Tetragonal Ga3P2Bi from first principles

The starting structure is that of GaP (F-43m), with 1/3 of the P replaced by Bi in one ordered arrangement.

VASP relaxed the cell in PBE, with PBE PAW potentials (P, Ga_d, Bi_d), a 520 eV cutoff, Gaussian smearing of 0.1 eV. That geometry also served for the hybrid HSE06 (VASP). A copy was also relaxed with the machine-learned potential PET-OMAD-S and r2SCAN (GPAW).

Computing times, on virtual CPUs of a shared server
Method | k-points | One run
PBE (VASP) | 6×6×6 | not given
r2SCAN (GPAW) | 6×6×6 | 2.7 min on 8 CPUs
HSE06 (VASP) | 4×4×4 | not given
PET-OMAD-S | n/a | under 1 s on 1 CPU
One run is the wall time to compute the 6-atom cell from scratch, at fixed geometry with those k-points, plus any analysis of its bands, orbitals and charges, which differs between methods.

Spin-orbit coupling is left out of the properties listed below, though the crystal holds Bi. The formation energy's elemental references include orthorhombic P.

The crystal is tetragonal, I-4m2 (No. 119), with a = 4.101 Å, c = 17.520 Å. Its sites are P 4f (1/2, 0, 0.0753); Ga 2a (0, 0, 0), 4e (0, 0, 0.3494); Bi 2c (0, 1/2, 1/4).

At 0 K, PBE finds no imaginary vibration at the zone centre.

Property | Method and value
Band gap (eV) | PBE gives 0.00, HSE06 gives 0.22, r2SCAN gives 0.19
Formation energy (eV/atom) | PBE gives −0.174, PET-OMAD-S gives −0.174, r2SCAN gives −0.253
Volume per atom (Å³) | PBE gives 24.56, PET-OMAD-S gives 23.43, r2SCAN gives 23.82
Bulk modulus (GPa) | PBE gives 57, PET-OMAD-S gives 62
Shear modulus (GPa) | PBE gives 31, PET-OMAD-S gives 30
Debye temperature from elasticity (K) | PBE gives 274, PET-OMAD-S gives 267
Highest TO phonon at Γ (cm⁻¹) | PBE gives 323, PET-OMAD-S gives 329

It has no band gap in PBE.